Crystal record: Ca2MgWN4 (Pmn21)

The starting structure is a calculated one from the Alexandria database (agm004853089).

Method
We optimised the atoms and lattice with plane-wave HSE06 in our DFT code, keeping the symmetry. For comparison we relaxed it with r2SCAN (our DFT code) and the machine-learned potential PET-MAD-S 1.6.

Computing times, on virtual CPUs of a shared AMD EPYC server
Method | k-points | One run
HSE06 (our DFT code) | 4×4×5 | 72 s on 4 CPUs
HSE06 (VASP) | 3×3×3 | not given
r2SCAN (our DFT code) | 4×4×5 | 86 s on 1 CPU
SCAN (VASP) | 4×4×5 | not given
TASK (VASP) | 4×4×5 | not given
HISS (our DFT code) | 3×3×3 | 56 s on 2 CPUs
PET-MAD-S 1.6 | n/a | under 1 s on 1 CPU
One run is the wall time to compute the 16-atom cell from scratch, at fixed geometry with those k-points, plus any analysis of its bands, orbitals and charges, which differs between methods. Semilocal runs correct the energies, forces and stresses of HSE06 (VASP) and HISS (our DFT code) for a coarse k-mesh, and a single run's time leaves them out.

Spin-orbit coupling is left out of the properties listed below, though the crystal holds W.

Structure
The crystal is orthorhombic (Pmn21). Its primitive cell in POSCAR format:
Ca2MgWN4
1.0
7.0608 0 0
0 6.3991 0
0 0 5.4506
N Mg Ca W
8 2 4 2
Direct
0 0.6052 0.893
0.5 0.3948 0.393
0 0.362 0.3576
0.5 0.638 0.8576
0.2263 0.1929 0.9452
0.2737 0.8071 0.4452
0.7737 0.1929 0.9452
0.7263 0.8071 0.4452
0 0.6517 0.5158
0.5 0.3483 0.0158
0.2472 0.8228 0.9987
0.2528 0.1772 0.4987
0.7528 0.8228 0.9987
0.7472 0.1772 0.4987
0 0.3379 0.0225
0.5 0.6621 0.5225

Properties
Band gap (eV): HSE06 gives 3.71, r2SCAN gives 2.99
Formation energy (eV/atom): HSE06 gives −0.988, r2SCAN gives −1.176, PET-MAD-S 1.6 gives −1.196
Volume per atom (Å³): HSE06 gives 15.39, r2SCAN gives 15.39, PET-MAD-S 1.6 gives 15.42
Harmonic-mean electron mass (m_e): r2SCAN gives 1.266
Harmonic-mean hole mass (m_e): r2SCAN gives 2.17

In HSE06 the gap is indirect. TASK in the program VASP disagrees on the harmonic-mean electron mass, giving 1.715 m_e.

Stability
At 0 K, PBEsol in our DFT code finds almost no stiffness against one strain.